Magnetic moments of SrInCrO4 (Pnma)

The starting structure is that of BaTlVO4 (Pnma), with V replaced by Cr, Ba replaced by Sr, and Tl replaced by In.

VASP relaxed the atoms and the lattice in PBE+U, with PBE PAW potentials (O, Cr_pv, Sr_sv, In_d), a 520 eV cutoff, Gaussian smearing of 0.05 eV, U = 3.7 eV on Cr d and 3×4×2 k-points along the computed cell's own vectors. r2SCAN was run once at that geometry, with no U, from the same starting spins. Its potential for Cr has the 3p shell in the core. The spins are collinear and spin–orbit coupling is left out, so no moment has an orbital part. An atom's moment is the part within a sphere round it, so the atoms' moments needn't add up to the cell's. In a test, such moments on V to Ni lay typically 0.2 to 0.4 μB from measured ordered moments. In a test, a search of spin orders like the one below ended with antiparallel spins for three in four known antiferromagnets, and with parallel ones for seven in eight ferromagnets.

Computing times, on virtual CPUs of a shared server
Method | k-points | Work | Runs | Total CPU time
PBE+U (VASP) | 3×4×2 | 1 cell of 28 atoms, relaxed | 7 | 4.4 h
r2SCAN (VASP) | 3×4×2 | 1 cell of 28 atoms, fixed geometry | 1 | 88 min
A total includes any relaxation, mostly from another method's geometry, and further runs for band edges, spin states, other properties or references, whose cells and meshes can differ.

The PBE+U formation energy is against the pure elements, each relaxed by the same method but with no U on Cr. It includes the fitted corrections of Wang et al. (2021) that the Materials Project uses: −0.687 eV for each O and −1.999 eV for each Cr. In a test on known compounds, such values lay typically 0.05 eV per atom from measured enthalpies, and over 0.18 in one case of ten. It doesn't show whether the crystal is stable against other compounds.

Net spin moment of the 28-atom cell: PBE+U gives 0.00 μB, r2SCAN gives 0.01 μB
Formation energy: PBE+U gives −2.143 eV/atom
Volume: PBE+U gives 16.27 Å³ per atom

In PBE+U the state given has antiparallel spins that cancel, and a gap at the computed k-points. Its spins started with sizes of 4 μB on Cr. The crystal was first relaxed from a start with parallel spins, and two other patterns of signs were then tried at that geometry. The lower lay 2 meV per atom of Cr below the first state, so it was relaxed in its turn and is the one given. The first had parallel spins, with a net moment of 4.00 μB for this cell. So small a difference leaves the true order open. The relaxation kept the symmetry of the atoms and their starting spins. Any distortions of under 0.02 Å were then averaged out.

The crystal is orthorhombic (Pnma). Its 28-atom cell in extended XYZ format, in Å:
28
Lattice="7.679 0 0 0 5.8583 0 0 0 10.1237" pbc="T T T"
O 2.173 4.394 0.866
O 5.506 1.465 9.257
O 6.012 4.394 4.196
O 1.667 1.465 5.928
O 7.569 4.394 9.401
O 0.11 1.465 0.722
O 3.729 4.394 5.784
O 3.95 1.465 4.339
O 2.122 0.055 8.68
O 5.557 2.984 1.444
O 5.961 2.875 6.506
O 1.718 5.804 3.618
O 5.557 5.804 1.444
O 2.122 2.875 8.68
O 1.718 2.984 3.618
O 5.961 0.055 6.506
Cr 5.455 4.394 5.844
Cr 2.224 1.465 4.28
Cr 1.615 4.394 9.342
Cr 6.063 1.465 0.782
Sr 7.655 4.394 2.166
Sr 0.024 1.465 7.958
Sr 3.816 4.394 2.896
Sr 3.863 1.465 7.228
In 1.384 4.394 5.672
In 6.295 1.465 4.452
In 5.223 4.394 9.513
In 2.456 1.465 0.61

Spin moments in μB, in the same order of atoms:
PBE+U: 0.03 −0.03 −0.03 0.03 0.01 −0.01 −0.01 0.01 0.04 −0.04 −0.04 0.04 −0.04 0.04 0.04 −0.04 1.13 −1.13 −1.13 1.13 0.00 0.00 0.00 0.00 0.02 −0.02 −0.02 0.02
r2SCAN: −0.01 0.01 0.01 −0.01 0.02 −0.02 −0.02 0.02 −0.03 0.03 0.03 −0.03 0.03 −0.03 −0.03 0.03 −1.05 1.05 1.05 −1.05 0.00 0.00 0.00 0.00 −0.02 0.02 0.02 −0.02